Computed properties of Lu6ZnGeC2 (P4/mmm)

Lu6ZnGeC2 was derived from Lu6ZnSnC2 (P4/mmm; itself made from Mn3SnC by substitution) by replacing Sn by Ge.

The geometry is from PBEsol (VASP, 520 eV cutoff) under symmetry constraints. Values from the machine-learned potential PET-MAD-S 1.6 follow a separate relaxation.

Computing times, on virtual CPUs of a shared server
Method | k-points | One run
PBEsol (VASP) | 7×7×3 | 5 min on 1 CPU
PET-MAD-S 1.6 | n/a | under 1 s on 1 CPU
One run is the wall time to compute the 10-atom cell from scratch, at fixed geometry with those k-points, plus any analysis of its bands, orbitals and charges, which differs between methods.

A machine-learned potential finds that this structure, once disturbed, distorts and gains at least 20 meV per atom. The density of states is a broadened average over interpolated bands, and can be 20% or more from the value at the Fermi level itself. The formation energy's elemental references include diamond-cubic C.

Property | Method and value
Formation energy (eV/atom) | PBEsol gives −0.514, PET-MAD-S 1.6 gives −0.599
Volume per atom (Å³) | PBEsol gives 20.14, PET-MAD-S 1.6 gives 20.21
Bulk modulus (GPa) | PET-MAD-S 1.6 gives 104
Density of states at E_F (states/eV per atom) | PBEsol gives 0.40

It has no band gap in PBEsol, and the states at the Fermi level are mainly Lu d.

At 0 K, PET-MAD-S 1.6 finds it unstable, with imaginary vibration in a supercell of 40 atoms (down to 37i cm⁻¹).

{"space_group": "P4/mmm (No. 123)", "abc_angstrom": [4.646, 4.646, 9.33], "angles": [90, 90, 90], "sites": [["C", "2h", 0.5, 0.5, 0.2532], ["Zn", "1a", 0, 0, 0], ["Ge", "1b", 0, 0, 0.5], ["Lu", "1c", 0.5, 0.5, 0], ["Lu", "4i", 0, 0.5, 0.2464], ["Lu", "1d", 0.5, 0.5, 0.5]]}